Relaxed structures: SnSi5

In SnSi5, one Sn atom in 6 was replaced by Al, Ge or Sb. All runs used one cell of 36 atoms, in which the atoms and the lattice relaxed.

SnSi5 (C2/m), relaxed in LDA (VASP):
{"group": "C2/m", "cell": {"a": 13.109, "b": 3.944, "c": 11.196, "beta": 115.31}, "sites": [["Si", "4i", 0.0837, 0, 0.5933], ["Si", "4i", 0.0858, 0, 0.1003], ["Si", "4i", 0.0967, 0.5, 0.2263], ["Si", "4i", 0.2439, 0, 0.0535], ["Si", "4i", 0.2476, 0, 0.5595], ["Sn", "4i", 0.0807, 0.5, 0.7303]]}

Al substituting for Sn in SnSi5 (C2/m), 1 in 6, relaxed in LDA (VASP):
36
Lattice="6.5594 5.846 -0.0198 -6.5594 5.846 0.0198 -4.801 0 10.1468" pbc="T T T"
Si 2.936 3.89 0.539
Si 2.936 7.802 0.539
Si -3.586 5.846 0.643
Si 0.642 3.913 1.025
Si -5.896 5.846 1.035
Si 0.642 7.779 1.025
Si 0.182 1.95 2.294
Si 0.102 5.846 2.305
Si 0.182 9.742 2.294
Sn -2.348 1.989 2.745
Al -2.316 5.846 2.691
Sn -2.348 9.703 2.745
Si -3.049 4.02 4.091
Si 3.494 5.846 4.117
Si -3.049 7.673 4.091
Si 1.182 5.846 4.436
Si -5.35 3.899 4.472
Si -5.35 7.793 4.472
Si 0.566 3.898 5.664
Si -5.996 5.846 5.687
Si 0.566 7.794 5.664
Si -1.751 3.899 5.971
Si -8.305 5.846 6.023
Si -1.751 7.793 5.971
Sn -2.458 1.958 7.423
Sn -2.444 5.846 7.424
Sn -2.458 9.734 7.423
Si -4.991 1.952 7.852
Si -4.982 5.846 7.853
Si -4.991 9.74 7.852
Si -5.447 3.898 9.145
Si 1.123 5.846 9.123
Si -5.447 7.794 9.145
Si -7.744 3.917 9.629
Si -1.171 5.846 9.609
Si -7.744 7.775 9.629

Ge substituting for Sn in SnSi5 (C2/m), 1 in 6, relaxed in LDA (VASP):
36
Lattice="6.5244 5.8947 -0.0044 -6.5244 5.8947 0.0044 -4.7519 0 10.0755" pbc="T T T"
Si 2.907 3.946 0.547
Si 2.907 7.844 0.547
Si -3.533 5.895 0.649
Si 0.609 3.943 1.027
Si -5.85 5.895 1.03
Si 0.609 7.846 1.027
Si 0.185 1.961 2.281
Si 0.047 5.895 2.305
Si 0.185 9.828 2.281
Sn -2.337 1.981 2.721
Ge -2.344 5.895 2.72
Sn -2.337 9.808 2.721
Si -2.982 4.029 4.024
Si -2.982 7.76 4.024
Si 3.474 5.895 4.084
Si -5.292 3.947 4.426
Si 1.165 5.895 4.427
Si -5.292 7.842 4.426
Si 0.594 3.919 5.629
Si -5.953 5.895 5.633
Si 0.594 7.87 5.629
Si -1.717 3.933 5.946
Si -1.717 7.857 5.946
Si -8.263 5.895 5.973
Sn -2.416 1.968 7.356
Sn -2.399 5.895 7.352
Sn -2.416 9.822 7.356
Si -4.936 1.966 7.798
Si -4.938 5.895 7.797
Si -4.936 9.823 7.798
Si -5.403 3.925 9.07
Si 1.155 5.895 9.069
Si -5.403 7.864 9.07
Si -1.142 5.895 9.54
Si -7.69 3.93 9.566
Si -7.69 7.859 9.566

Sb substituting for Sn in SnSi5 (C2/m), 1 in 6, relaxed in LDA (VASP):
36
Lattice="6.5466 5.9058 -0.0144 -6.5466 5.9058 0.0144 -4.7834 0 10.1348" pbc="T T T"
Si 2.924 3.949 0.533
Si -3.624 5.906 0.508
Si 2.924 7.863 0.533
Si 0.628 3.928 1.005
Si -5.912 5.906 1.033
Si 0.628 7.884 1.005
Si 0.192 1.967 2.289
Si 0.22 5.906 2.282
Si 0.192 9.845 2.289
Sn -2.337 1.959 2.719
Sb -2.356 5.906 2.744
Sn -2.337 9.852 2.719
Si 3.495 5.906 4.109
Si -3.046 3.901 4.15
Si -3.046 7.91 4.15
Si -5.361 3.948 4.471
Si 1.188 5.906 4.472
Si -5.361 7.864 4.471
Si 0.584 3.932 5.664
Si -5.98 5.906 5.681
Si 0.584 7.879 5.664
Si -1.72 3.946 6.022
Si -8.289 5.906 6.02
Si -1.72 7.865 6.022
Sn -2.443 1.963 7.396
Sn -2.444 5.906 7.408
Sn -2.443 9.848 7.396
Si -4.969 1.968 7.847
Si -4.976 5.906 7.848
Si -4.969 9.844 7.847
Si -5.428 3.936 9.116
Si 1.128 5.906 9.104
Si -5.428 7.875 9.116
Si -7.716 3.92 9.603
Si -1.166 5.906 9.588
Si -7.716 7.892 9.603
